Hf2ZrScNb4 (Cm)

This crystal was built from HfZrNb2 (Cmm2) by making a 1 + 1 superlattice of Zr and Sc (001) planes (on the ordered crystal's own axes), then rearranging the Sc and Zr atoms into a pattern of space group Cm.

Our DFT code relaxed the cell in r2SCAN, with our DFT code's soft PAW datasets, plane waves to 500 eV, Gaussian smearing of 0.1 eV. That geometry also served for the hybrid HSE06 (our DFT code).

Computing times, on virtual CPUs of a shared AMD EPYC server
Method | k-points | One run
r2SCAN (our DFT code) | 7×7×2 | 3.1 min on 4 CPUs
r2SCAN (VASP) | 7×7×2 | not given
TM (VASP) | 7×7×2 | not given
HSE06 (our DFT code) | 7×7×2 | 4.4 min on 16 CPUs
One run is the wall time to compute the 24-atom cell from scratch, at fixed geometry with those k-points, plus any analysis of its bands, orbitals and charges, which differs between methods.

A machine-learned potential finds that this structure, once disturbed, distorts and gains at least 13 meV per atom. HSE06 tends to make a metal's bands too wide and its moments too large, so a GGA is often nearer to measurement. The density of states is a broadened average over interpolated bands, and can be 20% or more from the value at the Fermi level itself.

Property | Method and value
Formation energy (eV/atom) | r2SCAN gives 0.111
Volume per atom (Å³) | r2SCAN gives 20.38
Density of states within 0.4 eV of E_F (states/eV per atom) | r2SCAN gives 1.29, HSE06 gives 1.04

It has no band gap in r2SCAN, and the states at the Fermi level are mainly Nb d and Hf d. It has none in HSE06 either.

At 0 K, the machine-learned potential PET-OMAD-S finds it unstable, with imaginary vibration at the zone centre (down to 65i cm⁻¹). In r2SCAN another ordering, of space group Cmm2, lies 3 meV/atom lower.

data_Hf2ZrScNb4
_symmetry_space_group_name_H-M 'Cm'
_symmetry_Int_Tables_number 8
_cell_length_a 10.07
_cell_length_b 5.066
_cell_length_c 19.206
_cell_angle_alpha 90
_cell_angle_beta 92.98
_cell_angle_gamma 90
loop_
_atom_site_label
_atom_site_fract_x
_atom_site_fract_y
_atom_site_fract_z
Sc1 0.8239 0 0.3607
Sc2 0.4923 0 0.3612
Zr1 0.1554 0 0.3509
Sc3 0.8228 0 0.8569
Zr2 0.4857 0 0.8575
Zr3 0.1569 0 0.8575
Nb1 0.995 0 0.2303
Nb2 0.66 0 0.2322
Nb3 0.3252 0 0.2302
Nb4 0.9982 0 0.7323
Nb5 0.6622 0 0.7313
Nb6 0.3315 0 0.7325
Nb7 0.8364 0 0.1224
Nb8 0.5021 0 0.1223
Nb9 0.169 0 0.1223
Nb10 0.8447 0 0.6231
Nb11 0.5086 0 0.6236
Nb12 0.1758 0 0.6219
Hf1 0.0169 0 0.496
Hf2 0.6791 0 0.5036
Hf3 0.3416 0 0.4992
Hf4 0.0077 0 0.9988
Hf5 0.6691 0 0.9974
Hf6 0.3399 0 0.0007